Crystal record: CaMg3Zn (I4mm)

The starting structure is a calculated one from the Alexandria database (agm003193907).

How was it computed?
The geometry is from r2SCAN (our DFT code, 500 eV cutoff) under symmetry constraints. Values from PBEsol (our DFT code) follow a separate relaxation.

Computing times, on virtual CPUs of a shared AMD EPYC server
Method | k-points | One run
r2SCAN (our DFT code) | 8×8×8 | 40 s on 1 CPU
PBEsol (our DFT code) | 8×8×8 | 33 s on 1 CPU
LAK (VASP) | 8×8×8 | not given
HSE06 (our DFT code) | 7×7×7 | 58 s on 4 CPUs
One run is the wall time to compute the 5-atom cell from scratch, at fixed geometry with those k-points, plus any analysis of its bands, orbitals and charges, which differs between methods.

The plasma energy is the unscreened one, from the bands' slopes on the Fermi surface, which was sampled on a fine grid of its own, and not on the k-mesh. It is not the plasmon's energy, which is shifted by transitions between bands. Among metals that have been measured, Drude fits to optical data mostly come within 10% of such values for simple and noble metals. They are up to about 40% lower for transition metals and their compounds, and lower still for strongly correlated ones. The mean over directions is a root mean square. The product ρλ of resistivity and mean free path follows from the Fermi surface alone, which was sampled on a fine grid of its own, and not on the k-mesh. It assumes one mean free path λ for all electrons, and gives neither ρ nor λ by itself. The smaller it is, the less resistivity a thin film's or wire's surfaces add. As a guide to real films it is rough: among metals that have been measured, fits to resistivity against thickness match it for some, and are larger for most, at times tenfold. The mean over directions is a harmonic one.

Where are the atoms?
Tetragonal, I4mm (No. 107), with a = 4.360 Å, c = 13.115 Å
Mg 2a (0, 0, 0.6187), 4b (0, 1/2, 0.2821)
Ca 2a (0, 0, 0.0016)
Zn 2a (0, 0, 0.4155)

What does the calculation predict?
Formation energy (eV/atom): r2SCAN gives −0.056, PBEsol gives −0.051
Volume per atom (Å³): r2SCAN gives 24.93, PBEsol gives 24.50
Drude plasma energy (mean over directions), in eV: r2SCAN gives 6.48, PBEsol gives 6.35
Resistivity times mean free path, ρλ (mean over directions), in 10⁻¹⁶ Ω m²: r2SCAN gives 10.4, PBEsol gives 10.2

It has no band gap in r2SCAN. It has none in HSE06 either.

What is known of its stability?
At 0 K, PBEsol finds it unstable against strain.